Relaxed structures from a DFT study of B on Hf's site in HfSiO4 (I41/amd)

They can include metastable forms and reference structures, such as a clean host or a free molecule. Learned potentials proposed many of the starting structures, and made any amorphous part.

A periodic cell (BHf15O64Si16, charge +2, net moment 1 μB), relaxed in HSE06:
96
Lattice="6.5812 -6.5812 5.9708 6.5812 6.5812 5.9708 -6.5812 -6.5812 5.9708" pbc="T T T"
O -1.254 -1.425 2.595
O 1.185 -1.421 2.592
Si -0.035 -1.531 3.635
Hf 3.29 1.62 3.751
O -0.032 -3.113 4.089
O 3.218 -2.852 4.089
O 3.267 -0.435 4.134
O -0.107 -0.541 4.88
Si 3.204 -1.663 5.212
Hf 0.007 -5.091 5.273
O -4.492 -4.906 5.647
O 2.074 -4.95 5.651
O -2.054 -4.936 5.659
O 4.508 -4.894 5.66
O 2.09 1.649 5.652
O 4.542 1.642 5.662
O 6.487 -0.348 6.034
O 1.878 -1.74 6.144
O 4.329 -1.641 6.326
Si -3.278 -4.928 6.724
Si 3.291 -4.933 6.735
Si 3.307 1.647 6.732
Hf 6.579 5.105 6.707
Hf 0.003 -1.568 6.809
O -0.025 -3.693 7.031
O 6.548 -5.967 7.089
O -0.004 -6.13 7.161
O 6.88 -3.545 7.222
O 6.553 2.93 7.216
B 7.66 -2.427 7.311
O -3.259 -6.131 7.806
O 3.27 -6.145 7.83
O -3.322 -3.717 7.827
O 3.259 -3.739 7.822
O 3.23 0.438 7.798
O 3.336 2.871 7.799
Hf -3.304 -8.218 8.192
Hf 3.261 -8.225 8.228
Si -0.01 -4.859 8.18
Si 6.614 -4.858 8.249
Hf 3.384 -1.649 8.156
O 7.776 -1.782 8.547
O -1.235 -8.188 8.631
O 1.185 -8.193 8.646
O 1.243 -1.593 8.602
O -1.15 -1.601 8.688
Si 6.562 2.358 8.708
O 5.254 -1.657 8.814
O 7.816 1.522 9.247
O 7.791 -4.976 9.334
O 5.376 -4.86 9.279
O -1.21 -4.81 9.276
O 1.18 -4.838 9.285
O 5.342 1.486 9.264
Si -0.035 -8.336 9.679
Hf 3.269 -4.923 9.716
Si 6.529 -1.689 9.701
Si 0.097 -1.552 9.723
Hf 3.279 1.593 9.703
Hf 9.864 1.664 9.711
O 3.308 -9.462 10.128
O 9.885 -2.852 10.14
O 9.852 -0.442 10.132
O 3.143 -7.042 10.238
O 3.216 -2.903 10.171
O 3.244 -0.429 10.152
O -0.017 -9.49 10.709
O -0.026 -6.881 10.691
O 6.644 -2.887 10.789
O 0.047 -2.745 10.818
O 6.694 -0.495 10.793
O 0.05 -0.354 10.791
Hf 0.006 -11.44 11.151
Si 3.244 -8.304 11.244
Hf 6.567 -4.928 11.22
Hf -0.016 -4.714 11.154
Si 3.283 -1.659 11.193
Si 9.868 -1.645 11.227
O 4.458 -4.96 11.604
O 1.979 -4.978 11.67
O 4.458 -8.283 12.322
O 8.669 -1.654 12.315
O 2.079 -1.626 12.291
O 4.518 -1.648 12.257
O 11.1 -1.614 12.261
O 1.993 -8.485 12.383
Si 3.245 -4.966 12.693
Hf 6.581 -1.659 12.695
O 6.56 -6.113 13.107
O 6.558 -3.707 13.112
O 3.284 -6.203 13.748
O 3.261 -3.746 13.758
Si 6.567 -4.91 14.192
Hf 3.443 -8.212 14.286
O 5.348 -4.957 15.249
O 7.786 -4.922 15.247

A periodic cell (BHf15O64Si16, charge +1), relaxed in HSE06:
96
Lattice="6.5812 -6.5812 5.9708 6.5812 6.5812 5.9708 -6.5812 -6.5812 5.9708" pbc="T T T"
O -1.173 -1.761 2.653
O 1.265 -1.728 2.716
Si 0.016 -1.69 3.743
Hf 3.279 1.649 3.736
O 3.447 -2.828 4.231
O 3.319 -0.414 4.183
O -0.037 -0.479 4.826
O -0.02 -2.869 4.862
Hf -0.002 -4.963 5.23
Si 3.383 -1.594 5.272
O -4.478 -4.956 5.636
O 4.495 -4.96 5.625
O 2.074 -4.869 5.625
O 4.531 1.602 5.636
O -2.069 -4.922 5.662
O 2.092 1.644 5.652
O 2.159 -1.652 6.343
O 4.664 -1.395 6.356
Si -3.288 -4.928 6.733
Si 3.294 -4.902 6.697
Hf -0.011 -1.653 6.696
Si 3.311 1.631 6.718
Hf 6.623 4.91 6.752
O 0.059 -6.146 7.102
O 6.584 -3.846 7.093
O 6.612 2.726 7.091
O 6.613 -6.278 7.23
O -0.031 -3.715 7.16
O 6.301 0.277 7.163
B 5.535 -0.859 7.284
O -3.285 -6.148 7.811
O 3.276 -6.121 7.754
O -3.307 -3.724 7.824
O 3.338 -3.679 7.781
O 3.341 0.402 7.798
O 3.328 2.839 7.788
Hf 3.338 -8.229 8.144
Si 0.026 -4.955 8.198
Si 6.602 -4.974 8.203
Si 6.539 1.588 8.229
Hf -3.234 -8.218 8.256
Hf 3.154 -1.658 8.312
O 1.269 -8.306 8.514
O 5.409 -1.469 8.532
O -1.194 -1.635 8.588
O 1.177 -1.648 8.633
O -1.138 -8.074 8.686
O 7.941 -1.651 8.717
O -1.159 -5.051 9.313
O 5.386 -4.962 9.3
O 7.797 -4.972 9.325
O 1.242 -4.895 9.271
O 5.347 1.638 9.304
O 7.777 1.571 9.257
Si 0.122 -8.392 9.65
Hf 3.341 -4.928 9.677
Si -0.033 -1.626 9.721
Si 6.678 -1.641 9.656
Hf 9.909 1.645 9.71
Hf 3.251 1.662 9.72
O 3.389 -6.986 9.986
O 3.188 -9.414 10.089
O 9.999 -2.874 10.15
O 3.322 -2.84 10.134
O 3.291 -0.447 10.144
O 9.96 -0.427 10.148
O -0.025 -9.657 10.529
O 6.516 -2.858 10.715
O 0.614 -7.169 10.765
O -0.007 -2.88 10.759
O 0.004 -0.462 10.824
O 6.577 -0.448 10.754
Si 3.11 -8.134 11.063
Hf 0.031 -4.881 11.137
Hf 6.577 -4.942 11.185
Si 3.317 -1.643 11.243
Si 9.935 -1.648 11.202
Hf -0.001 -11.492 11.272
O 2.069 -4.942 11.621
O 4.488 -4.945 11.616
O 1.556 -7.796 11.676
O 8.686 -1.661 12.214
O 4.115 -8.219 12.309
O 2.104 -1.684 12.306
O 11.125 -1.663 12.295
O 4.528 -1.639 12.317
Si 3.284 -4.937 12.707
Hf 6.614 -1.655 12.657
O 6.582 -6.178 13.065
O 6.559 -3.74 13.099
O 3.227 -6.154 13.774
O 3.313 -3.72 13.796
Si 6.578 -4.975 14.174
Hf 3.307 -8.218 14.288
O 5.342 -5.055 15.204
O 7.825 -5.043 15.197

A periodic cell (BHf15O64Si16, net moment 1 μB), relaxed in HSE06:
96
Lattice="6.5812 -6.5812 5.9708 6.5812 6.5812 5.9708 -6.5812 -6.5812 5.9708" pbc="T T T"
O -1.231 -1.588 2.656
O 1.2 -1.6 2.667
Si -0.025 -1.613 3.73
Hf 3.327 1.641 3.739
O 3.291 -0.439 4.146
O 3.255 -2.857 4.156
O -0.064 -2.825 4.807
O -0.066 -0.396 4.794
Hf -0.005 -4.917 5.24
Si 3.267 -1.642 5.25
O 2.094 -4.952 5.643
O -4.514 -4.92 5.628
O -2.087 -4.94 5.645
O 2.059 1.64 5.64
O 4.478 1.654 5.636
O 4.535 -4.9 5.656
O 1.974 -1.619 6.254
O 4.386 -1.669 6.385
Si -3.294 -4.945 6.72
Si 3.304 -4.936 6.721
Hf -0.053 -1.648 6.706
Si 3.277 1.648 6.712
Hf 6.589 4.918 6.735
O 6.821 -3.583 7.044
O 6.593 -6.049 7.093
O -0.018 -3.727 7.11
O 6.586 0.521 7.114
O -0.002 -6.156 7.18
O 6.572 2.947 7.215
O -3.294 -6.158 7.791
O 3.315 -6.149 7.8
O -3.31 -3.726 7.793
O 3.254 -3.729 7.792
O 3.248 0.451 7.805
O 3.29 2.863 7.783
Hf 3.244 -1.644 8.123
Hf -3.291 -8.232 8.233
Hf 3.286 -8.225 8.195
Si 0.003 -4.917 8.229
Si 6.645 -4.838 8.168
Si 6.578 1.658 8.209
O 1.214 -8.291 8.613
O -1.22 -1.683 8.628
O 1.193 -1.682 8.607
O -1.209 -8.343 8.678
O 5.306 -1.682 8.825
O 7.901 -1.628 8.78
O 5.395 -4.795 9.191
O -1.231 -4.876 9.266
O 1.242 -4.856 9.259
O 7.816 -4.885 9.269
O 5.37 1.647 9.311
O 7.781 1.675 9.32
Si 0.024 -8.166 9.71
Hf 3.27 -4.913 9.688
Si -0.001 -1.733 9.696
Hf 3.31 1.625 9.688
Hf 9.836 1.659 9.701
Si 6.685 -1.612 9.76
O 3.289 -9.455 10.096
O 9.917 -2.853 10.146
O 3.353 -2.832 10.104
O 3.274 -0.418 10.13
O 9.944 -0.412 10.143
O 3.193 -7.022 10.151
O 0.035 -6.878 10.58
O -0.002 -2.887 10.816
O 6.573 -2.833 10.813
O -0.003 -0.488 10.752
O 6.591 -0.408 10.829
O 0.173 -9.417 10.854
Hf -0.023 -11.675 11.108
Si 3.226 -8.265 11.172
Hf 6.58 -4.916 11.174
Si 3.304 -1.632 11.2
Si 9.895 -1.633 11.208
Hf -0.002 -5.014 11.284
O 2.103 -4.884 11.595
O 4.511 -4.947 11.59
B 0.779 -9.275 12.105
O 1.914 -8.512 12.212
O 4.368 -8.208 12.301
O 2.084 -1.648 12.272
O 4.506 -1.633 12.295
O 8.667 -1.633 12.266
O 11.095 -1.623 12.29
Si 3.297 -4.944 12.679
Hf 6.58 -1.641 12.717
O 6.545 -6.162 13.1
O 6.581 -3.738 13.086
O 3.258 -6.168 13.747
O 3.305 -3.739 13.77
Hf 3.278 -8.237 14.25
Si 6.571 -4.944 14.157
O 7.774 -4.959 15.247
O 5.368 -4.931 15.255

A periodic cell (BHf15O64Si16, charge -1), relaxed in HSE06:
96
Lattice="6.5812 -6.5812 5.9708 6.5812 6.5812 5.9708 -6.5812 -6.5812 5.9708" pbc="T T T"
O -1.238 -1.577 2.661
O 1.195 -1.589 2.676
Si -0.031 -1.61 3.74
Hf 3.325 1.636 3.74
O 3.243 -2.861 4.134
O 3.288 -0.438 4.127
O -0.077 -2.834 4.801
O -0.079 -0.387 4.795
Hf -0.005 -4.937 5.231
Si 3.244 -1.645 5.235
O -4.521 -4.902 5.634
O -2.089 -4.935 5.645
O 2.097 -4.947 5.644
O 2.063 1.632 5.64
O 4.484 1.65 5.635
O 4.537 -4.898 5.654
O 1.95 -1.618 6.212
O 4.394 -1.678 6.325
Si -3.297 -4.938 6.72
Si 3.308 -4.931 6.723
Hf -0.027 -1.647 6.72
Si 3.282 1.641 6.714
Hf 6.59 4.923 6.745
O 6.809 -3.579 7.039
O 6.588 -6.042 7.097
O -0.016 -3.737 7.105
O 6.608 0.533 7.095
O -0.005 -6.162 7.173
O 6.567 2.959 7.232
O -3.292 -6.155 7.785
O 3.313 -6.15 7.797
O -3.312 -3.726 7.8
O 3.272 -3.729 7.798
O 3.261 0.448 7.808
O 3.292 2.864 7.779
Hf -3.296 -8.234 8.228
Hf 3.284 -8.226 8.198
Si 0.002 -4.923 8.224
Si 6.64 -4.826 8.17
Hf 3.409 -1.646 8.152
Si 6.579 1.655 8.207
O 1.213 -8.292 8.605
O -1.206 -1.687 8.637
O 1.226 -1.681 8.599
O -1.216 -8.344 8.667
O 5.268 -1.641 8.84
O 7.923 -1.638 8.825
O 5.394 -4.791 9.198
O -1.234 -4.877 9.259
O 1.24 -4.869 9.255
O 7.818 -4.884 9.264
O 5.368 1.639 9.306
O 7.784 1.667 9.316
Si 0.018 -8.165 9.696
Hf 3.268 -4.898 9.697
Si 0.034 -1.732 9.686
Si 6.594 -1.616 9.698
Hf 3.312 1.612 9.687
Hf 9.836 1.661 9.696
O 3.285 -9.46 10.099
O 3.191 -7.025 10.15
O 3.252 -2.873 10.157
O 9.938 -2.861 10.159
O 3.23 -0.402 10.171
O 9.962 -0.407 10.156
O 0.028 -6.873 10.563
O 0.166 -9.412 10.848
O 0.017 -2.884 10.82
O 6.605 -2.835 10.817
O 0.014 -0.484 10.755
O 6.597 -0.414 10.827
Hf -0.021 -11.671 11.108
Si 3.232 -8.267 11.177
Hf 6.581 -4.897 11.178
Si 3.284 -1.644 11.201
Si 9.901 -1.634 11.213
Hf 0.003 -5.012 11.276
O 4.512 -4.953 11.596
O 2.096 -4.919 11.603
B 0.768 -9.26 12.107
O 1.908 -8.503 12.213
O 4.369 -8.212 12.306
O 2.079 -1.636 12.302
O 4.497 -1.645 12.289
O 8.679 -1.63 12.275
O 11.104 -1.622 12.295
Si 3.296 -4.955 12.68
Hf 6.58 -1.648 12.671
O 6.546 -6.157 13.103
O 6.582 -3.734 13.091
O 3.264 -6.17 13.758
O 3.298 -3.742 13.762
Si 6.573 -4.943 14.159
Hf 3.257 -8.237 14.266
O 7.777 -4.95 15.249
O 5.368 -4.927 15.256

A periodic cell (BHf15O64Si16, net moment 1 μB), relaxed in HSE06:
96
Lattice="6.5812 -6.5812 5.9708 6.5812 6.5812 5.9708 -6.5812 -6.5812 5.9708" pbc="T T T"
O -1.23 -1.608 2.648
O 1.189 -1.62 2.664
Si -0.031 -1.619 3.738
Hf 3.306 1.629 3.734
O 3.254 -2.862 4.136
O 3.283 -0.44 4.121
O -0.077 -2.849 4.792
O -0.078 -0.391 4.787
Si 3.251 -1.643 5.236
Hf -0.006 -4.944 5.255
O -4.521 -4.906 5.635
O -2.088 -4.939 5.639
O 2.096 -4.949 5.642
O 2.081 1.634 5.625
O 4.536 -4.898 5.655
O 4.525 1.6 5.672
O 1.955 -1.627 6.211
O 4.399 -1.656 6.331
Si -3.294 -4.942 6.718
Si 3.306 -4.933 6.723
Hf -0.029 -1.634 6.709
Si 3.284 1.634 6.714
Hf 6.591 4.943 6.741
O 6.811 -3.583 7.035
O 6.585 -6.047 7.101
O -0.014 -3.726 7.101
O -0.004 -6.15 7.175
O 6.638 0.42 7.187
O 6.57 2.889 7.155
O -3.29 -6.156 7.789
O 3.312 -6.149 7.802
O -3.307 -3.733 7.803
O 3.269 -3.733 7.801
O 3.252 0.445 7.812
O 3.288 2.859 7.776
Hf -3.29 -8.241 8.223
Hf 3.279 -8.234 8.199
Si 0.003 -4.908 8.212
Si 6.638 -4.825 8.169
Hf 3.402 -1.647 8.157
Si 6.579 1.731 8.259
O 1.21 -8.27 8.612
O -1.203 -1.664 8.627
O 1.229 -1.659 8.589
O -1.213 -8.326 8.673
O 5.275 -1.615 8.829
O 7.926 -1.636 8.828
O 5.391 -4.791 9.198
O -1.222 -4.857 9.268
O 1.227 -4.852 9.268
O 7.814 -4.883 9.266
O 5.35 1.631 9.279
O 7.797 1.68 9.301
Si 0.018 -8.148 9.707
Hf 3.286 -4.912 9.694
Si 0.036 -1.693 9.671
Si 6.596 -1.613 9.702
Hf 3.28 1.606 9.691
Hf 9.862 1.657 9.702
O 3.282 -9.464 10.098
O 3.194 -7.027 10.149
O 3.242 -2.891 10.168
O 9.953 -2.874 10.165
O 3.228 -0.412 10.169
O 9.965 -0.413 10.16
O 0.021 -6.86 10.593
O 0.018 -2.858 10.794
O 6.596 -2.833 10.817
O 0.016 -0.47 10.763
O 6.6 -0.407 10.828
O 0.167 -9.401 10.852
Hf -0.021 -11.656 11.113
Si 3.235 -8.27 11.176
Hf -0.007 -4.944 11.155
Hf 6.577 -4.893 11.18
Si 3.283 -1.652 11.203
Si 9.903 -1.642 11.214
O 4.484 -4.956 11.584
O 2.033 -4.983 11.662
B 0.774 -9.26 12.107
O 1.911 -8.5 12.218
O 4.372 -8.215 12.305
O 2.073 -1.645 12.3
O 4.497 -1.645 12.291
O 8.68 -1.635 12.278
O 11.109 -1.63 12.295
Si 3.286 -4.966 12.687
Hf 6.58 -1.649 12.675
O 6.546 -6.144 13.089
O 6.58 -3.729 13.088
O 3.261 -6.178 13.768
O 3.301 -3.749 13.762
Si 6.571 -4.937 14.155
Hf 3.264 -8.245 14.27
O 7.771 -4.947 15.249
O 5.371 -4.926 15.257

A periodic cell (BHf15O64Si16, charge +3), relaxed in DD-RSH-CAM:
96
Lattice="6.5812 -6.5812 5.9708 6.5812 6.5812 5.9708 -6.5812 -6.5812 5.9708" pbc="T T T"
O 1.16 -1.659 2.633
O -1.225 -1.63 2.669
Si -0.019 -1.6 3.74
Hf 3.284 1.672 3.732
O 3.315 -2.823 4.114
O 3.258 -0.4 4.079
O 0.01 -2.853 4.763
O 0.005 -0.422 4.822
Si 3.27 -1.589 5.126
Hf 0.021 -4.957 5.307
O -4.486 -4.91 5.639
O 2.12 1.663 5.648
O -2.068 -4.922 5.656
O 2.122 -4.932 5.656
O 4.54 -4.887 5.665
O 4.553 1.637 5.664
O 5.86 -0.94 6.105
O 4.574 -1.484 6.183
O 2.185 -1.647 6.294
Si -3.279 -4.919 6.72
Si 3.326 -4.913 6.738
Hf 0.044 -1.619 6.693
Si 3.321 1.662 6.731
Hf 6.561 5.088 6.723
O -0.006 -6.124 7.122
O 6.572 -6.001 7.133
O 0.034 -3.702 7.124
O 6.555 2.808 7.077
O 6.895 -3.568 7.204
B 7.655 -2.434 7.307
O -3.298 -6.119 7.788
O 3.32 -6.114 7.839
O -3.313 -3.708 7.816
O 3.324 -3.699 7.8
O 3.335 0.456 7.804
O 3.309 2.872 7.804
Hf -3.3 -8.217 8.145
Hf 3.245 -8.213 8.249
Si 0.007 -4.914 8.182
Si 6.631 -4.853 8.252
Hf 3.317 -1.622 8.279
O 7.753 -1.793 8.542
Si 6.584 2.179 8.491
O -1.243 -8.22 8.563
O -1.143 -1.596 8.622
O 1.226 -1.595 8.595
O 1.16 -8.121 8.662
O 5.248 -1.615 8.783
O -1.198 -4.869 9.258
O 1.184 -4.944 9.291
O 7.804 -4.913 9.333
O 5.395 -4.837 9.276
O 5.361 1.709 9.312
O 7.825 1.722 9.297
Si -0.079 -8.343 9.655
Hf 3.302 -4.933 9.716
Si 0.061 -1.562 9.69
Si 6.513 -1.644 9.694
Hf 3.244 1.636 9.712
Hf 9.934 1.669 9.721
O 3.239 -9.446 10.14
O 9.917 -2.817 10.148
O 3.214 -0.43 10.143
O 9.873 -0.428 10.14
O 3.166 -7.043 10.223
O 3.179 -2.87 10.155
O -0.025 -9.571 10.595
O 6.681 -0.416 10.731
O -0.386 -7.063 10.803
O 0.016 -2.767 10.764
O 6.615 -2.827 10.79
O 0.024 -0.395 10.791
Hf 0.028 -11.478 11.128
Hf -0.02 -4.732 11.058
Si 3.22 -8.289 11.248
Hf 6.584 -4.897 11.226
Si 3.252 -1.645 11.199
Si 9.875 -1.621 11.239
O 4.433 -4.945 11.598
O 1.962 -5.012 11.681
O 4.484 -1.633 12.234
O 4.435 -8.237 12.31
O 2.053 -1.627 12.288
O 8.675 -1.63 12.317
O 11.095 -1.602 12.291
O 1.971 -8.464 12.379
Si 3.233 -4.962 12.693
Hf 6.573 -1.639 12.665
O 6.581 -6.135 13.068
O 6.582 -3.718 13.11
O 3.24 -6.174 13.769
O 3.265 -3.747 13.756
Si 6.58 -4.946 14.157
Hf 3.452 -8.191 14.277
O 5.37 -5.009 15.219
O 7.789 -4.989 15.22

A periodic cell (BHf15O64Si16, charge +2, net moment 1 μB), relaxed in DD-RSH-CAM:
96
Lattice="6.5812 -6.5812 5.9708 6.5812 6.5812 5.9708 -6.5812 -6.5812 5.9708" pbc="T T T"
O -1.255 -1.422 2.586
O 1.176 -1.413 2.582
Si -0.04 -1.524 3.62
Hf 3.291 1.618 3.752
O -0.033 -3.092 4.077
O 3.211 -2.843 4.088
O 3.261 -0.443 4.134
O -0.114 -0.548 4.868
Si 3.182 -1.663 5.207
Hf 0.007 -5.094 5.282
O -4.481 -4.909 5.65
O 2.084 -4.957 5.663
O -2.06 -4.942 5.672
O 4.504 -4.895 5.662
O 2.104 1.648 5.655
O 4.544 1.645 5.666
O 6.502 -0.352 5.989
O 1.86 -1.738 6.128
O 4.294 -1.639 6.324
Si -3.278 -4.93 6.73
Si 3.297 -4.932 6.739
Si 3.314 1.649 6.733
Hf 6.579 5.108 6.706
Hf 0.001 -1.565 6.808
O -0.026 -3.698 7.039
O 6.551 -5.956 7.09
O -0.001 -6.128 7.163
O 6.9 -3.562 7.23
O 6.556 2.929 7.228
B 7.671 -2.445 7.324
O -3.263 -6.126 7.808
O 3.274 -6.137 7.831
O -3.32 -3.726 7.832
O 3.268 -3.745 7.824
O 3.247 0.451 7.802
O 3.337 2.867 7.796
Hf -3.307 -8.215 8.19
Hf 3.26 -8.222 8.226
Si -0.009 -4.861 8.178
Hf 3.391 -1.648 8.159
Si 6.623 -4.862 8.254
O -1.232 -8.197 8.624
O 1.177 -8.201 8.633
O 7.768 -1.803 8.557
O 1.236 -1.591 8.605
O -1.147 -1.597 8.688
Si 6.563 2.38 8.721
O 5.26 -1.663 8.823
O 7.791 -4.973 9.34
O 5.388 -4.861 9.279
O -1.202 -4.818 9.271
O 1.177 -4.837 9.278
O 5.351 1.512 9.284
O 7.808 1.548 9.273
Si -0.035 -8.339 9.665
Hf 3.273 -4.92 9.716
Si 6.528 -1.696 9.708
Si 0.094 -1.553 9.722
Hf 3.283 1.594 9.71
Hf 9.866 1.67 9.717
O 3.299 -9.458 10.135
O 9.894 -2.842 10.144
O 9.853 -0.448 10.133
O 3.133 -7.054 10.246
O 3.217 -2.894 10.173
O 3.248 -0.435 10.153
O -0.007 -9.492 10.688
O -0.027 -6.888 10.656
O 6.638 -2.884 10.794
O 0.043 -2.74 10.813
O 6.687 -0.501 10.792
O 0.047 -0.362 10.788
Hf 0.01 -11.438 11.144
Hf -0.012 -4.707 11.135
Si 3.237 -8.31 11.25
Hf 6.569 -4.928 11.221
Si 3.283 -1.657 11.194
Si 9.868 -1.642 11.228
O 4.448 -4.962 11.606
O 1.986 -4.971 11.67
O 4.446 -8.277 12.324
O 8.674 -1.651 12.311
O 2.086 -1.624 12.287
O 4.507 -1.649 12.257
O 11.094 -1.607 12.258
O 2.003 -8.498 12.403
Si 3.243 -4.965 12.695
Hf 6.576 -1.67 12.693
O 6.559 -6.109 13.105
O 6.562 -3.72 13.111
O 3.275 -6.194 13.75
O 3.259 -3.754 13.759
Si 6.568 -4.914 14.19
Hf 3.443 -8.211 14.289
O 5.357 -4.959 15.245
O 7.78 -4.934 15.243

A periodic cell (BHf15O64Si16, charge +1), relaxed in DD-RSH-CAM:
96
Lattice="6.5812 -6.5812 5.9708 6.5812 6.5812 5.9708 -6.5812 -6.5812 5.9708" pbc="T T T"
O -1.164 -1.76 2.656
O 1.26 -1.728 2.722
Si 0.016 -1.692 3.746
Hf 3.281 1.648 3.736
O 3.449 -2.816 4.241
O 3.335 -0.417 4.188
O -0.033 -0.49 4.83
O -0.017 -2.862 4.863
Hf -0.003 -4.961 5.231
Si 3.39 -1.587 5.276
O -4.47 -4.954 5.639
O 4.489 -4.952 5.624
O 2.083 -4.875 5.625
O 4.525 1.609 5.637
O -2.075 -4.92 5.667
O 2.102 1.642 5.652
O 2.174 -1.647 6.345
O 4.649 -1.378 6.378
Si -3.286 -4.929 6.736
Si 3.295 -4.9 6.696
Hf 0.014 -1.653 6.696
Si 3.313 1.631 6.718
Hf 6.625 4.911 6.755
O 0.055 -6.14 7.106
O 6.582 -3.881 7.1
O 6.61 2.716 7.095
O 6.613 -6.289 7.238
O -0.019 -3.721 7.159
O 6.286 0.289 7.174
B 5.528 -0.844 7.297
O 3.285 -6.111 7.75
O -3.283 -6.145 7.81
O -3.307 -3.735 7.828
O 3.334 -3.684 7.78
O 3.339 0.414 7.801
O 3.329 2.834 7.783
Hf 3.338 -8.231 8.144
Si 0.028 -4.954 8.196
Si 6.603 -4.996 8.21
Si 6.533 1.59 8.236
Hf -3.236 -8.219 8.26
Hf 3.158 -1.653 8.319
O 1.266 -8.314 8.503
O 5.421 -1.457 8.538
O -1.185 -1.639 8.583
O 1.176 -1.647 8.635
O -1.131 -8.095 8.675
O 7.944 -1.643 8.739
O -1.149 -5.037 9.31
O 5.393 -4.971 9.302
O 7.791 -4.981 9.327
O 1.235 -4.896 9.268
O 5.349 1.642 9.308
O 7.766 1.572 9.258
Si 0.126 -8.401 9.634
Hf 3.339 -4.93 9.676
Si -0.032 -1.625 9.716
Si 6.681 -1.634 9.664
Hf 9.912 1.646 9.706
Hf 3.25 1.662 9.72
O 3.378 -6.986 9.975
O 3.184 -9.408 10.079
O 3.32 -2.835 10.135
O 3.287 -0.454 10.147
O 9.998 -2.866 10.154
O 9.972 -0.432 10.153
O -0.014 -9.658 10.515
O 0.606 -7.185 10.742
O 6.519 -2.851 10.712
O -0.004 -2.87 10.754
O 0.002 -0.47 10.817
O 6.576 -0.452 10.763
Si 3.09 -8.131 11.042
Hf 0.032 -4.87 11.134
Hf 6.577 -4.946 11.187
Si 3.316 -1.644 11.241
Si 9.937 -1.648 11.203
Hf 0.001 -11.491 11.273
O 1.545 -7.793 11.637
O 2.071 -4.946 11.626
O 4.478 -4.945 11.618
O 8.696 -1.656 12.214
O 4.058 -8.216 12.305
O 2.111 -1.685 12.304
O 11.12 -1.666 12.295
O 4.518 -1.641 12.313
Si 3.282 -4.937 12.708
Hf 6.613 -1.657 12.656
O 6.583 -6.175 13.067
O 6.563 -3.754 13.092
O 3.231 -6.144 13.777
O 3.31 -3.725 13.793
Si 6.579 -4.977 14.171
Hf 3.306 -8.217 14.294
O 5.351 -5.049 15.197
O 7.82 -5.042 15.191

A periodic cell (BHf15O64Si16, net moment 1 μB), relaxed in DD-RSH-CAM:
96
Lattice="6.5812 -6.5812 5.9708 6.5812 6.5812 5.9708 -6.5812 -6.5812 5.9708" pbc="T T T"
O -1.227 -1.58 2.658
O 1.193 -1.592 2.672
Si -0.027 -1.607 3.73
Hf 3.33 1.64 3.742
O 3.278 -0.445 4.145
O 3.244 -2.849 4.155
O -0.068 -2.816 4.802
O -0.068 -0.397 4.792
Hf -0.006 -4.915 5.24
Si 3.242 -1.641 5.246
O -4.503 -4.923 5.625
O -2.092 -4.941 5.646
O 2.102 -4.948 5.648
O 2.064 1.637 5.644
O 4.471 1.653 5.638
O 4.529 -4.907 5.657
O 1.956 -1.622 6.25
O 4.338 -1.668 6.389
Si -3.293 -4.946 6.718
Si 3.306 -4.936 6.722
Hf -0.069 -1.646 6.701
Si 3.277 1.645 6.712
Hf 6.591 4.921 6.741
O 6.837 -3.596 7.024
O 6.597 -6.039 7.091
O -0.019 -3.734 7.112
O 6.589 0.559 7.121
O 0 -6.147 7.178
O 6.574 2.959 7.232
O -3.292 -6.151 7.789
O 3.315 -6.142 7.799
O -3.307 -3.737 7.793
O 3.254 -3.734 7.789
O 3.248 0.453 7.801
O 3.29 2.855 7.78
Hf 3.215 -1.645 8.119
Hf -3.293 -8.233 8.233
Hf 3.289 -8.228 8.194
Si 0.003 -4.918 8.229
Si 6.655 -4.834 8.163
Si 6.58 1.68 8.222
O 1.21 -8.283 8.611
O -1.218 -1.685 8.632
O 1.172 -1.683 8.605
O -1.201 -8.333 8.679
O 5.326 -1.709 8.842
O 7.905 -1.628 8.783
O 5.41 -4.786 9.184
O -1.225 -4.879 9.262
O 1.237 -4.858 9.254
O 7.816 -4.881 9.264
O 5.375 1.651 9.315
O 7.778 1.686 9.326
Si 0.028 -8.163 9.709
Hf 3.27 -4.907 9.687
Si -0.009 -1.734 9.699
Hf 3.311 1.62 9.684
Hf 9.838 1.662 9.702
Si 6.716 -1.614 9.78
O 3.292 -9.455 10.091
O 3.197 -7.033 10.15
O 3.346 -2.828 10.103
O 9.918 -2.846 10.148
O 3.281 -0.428 10.128
O 9.94 -0.42 10.147
O 0.036 -6.881 10.573
O 0.184 -9.41 10.849
O -0.001 -2.882 10.816
O 6.588 -2.828 10.824
O -0.004 -0.494 10.752
O 6.598 -0.41 10.833
Hf -0.023 -11.678 11.105
Si 3.23 -8.273 11.164
Hf 6.581 -4.915 11.178
Si 3.303 -1.636 11.196
Si 9.896 -1.634 11.21
Hf -0.003 -5.023 11.283
O 2.11 -4.893 11.595
O 4.505 -4.947 11.59
B 0.795 -9.285 12.092
O 1.928 -8.532 12.2
O 4.355 -8.212 12.298
O 2.093 -1.643 12.272
O 4.499 -1.637 12.29
O 8.677 -1.633 12.27
O 11.091 -1.623 12.288
Si 3.298 -4.945 12.677
Hf 6.578 -1.644 12.721
O 6.543 -6.156 13.102
O 6.58 -3.745 13.093
O 3.263 -6.161 13.747
O 3.303 -3.747 13.767
Si 6.57 -4.946 14.158
Hf 3.273 -8.239 14.253
O 7.766 -4.967 15.246
O 5.375 -4.936 15.255
